Relaxed structures: Hf4Ti4Si5

Biaxial strain was applied to Hf4Ti4Si5 in the (001) plane. Positive strain is tensile. Indices refer to the conventional cell of the ordered crystal (Cmmm). The atoms and the rest of the lattice relaxed, so that the only stress is the imposed one.

Hf4Ti4Si5 (Cmmm), -1.5% biaxial strain in the (001) plane, relaxed in PBE (VASP):
{"group": "Cmmm", "cell": {"a": 7.973, "b": 8.642, "c": 6.851}, "sites": [["Hf", "8n", 0, 0.2534, 0.2621], ["Si", "2a", 0, 0, 0], ["Si", "2c", 0, 0.5, 0.5], ["Si", "2d", 0, 0, 0.5], ["Si", "4e", 0.25, 0.25, 0], ["Ti", "8o", 0.2463, 0, 0.2544]]}

Hf4Ti4Si5 (Cmmm), +1.5% biaxial strain in the (001) plane, relaxed in PBE (VASP):
{"group": "Cmmm", "cell": {"a": 8.216, "b": 8.905, "c": 6.654}, "sites": [["Hf", "8n", 0, 0.2545, 0.2604], ["Si", "2a", 0, 0, 0], ["Si", "2c", 0, 0.5, 0.5], ["Si", "2d", 0, 0, 0.5], ["Si", "4e", 0.25, 0.25, 0], ["Ti", "8o", 0.2438, 0, 0.2531]]}

Hf4Ti4Si5 (Cmmm), +3% biaxial strain in the (001) plane, relaxed in PBE (VASP):
{"group": "Cmmm", "cell": {"a": 8.337, "b": 9.036, "c": 6.548}, "sites": [["Hf", "8n", 0, 0.2551, 0.2594], ["Si", "2a", 0, 0, 0], ["Si", "2c", 0, 0.5, 0.5], ["Si", "2d", 0, 0, 0.5], ["Si", "4e", 0.25, 0.25, 0], ["Ti", "8o", 0.2424, 0, 0.252]]}

Hf4Ti4Si5 (Cmmm), +3% biaxial strain in the (001) plane, other dimensions held, relaxed in PBE (VASP):
{"group": "Cmmm", "cell": {"a": 8.337, "b": 9.036, "c": 6.752}, "sites": [["Hf", "8n", 0, 0.2545, 0.2593], ["Si", "2a", 0, 0, 0], ["Si", "2c", 0, 0.5, 0.5], ["Si", "2d", 0, 0, 0.5], ["Si", "4e", 0.25, 0.25, 0], ["Ti", "8o", 0.2412, 0, 0.2526]]}
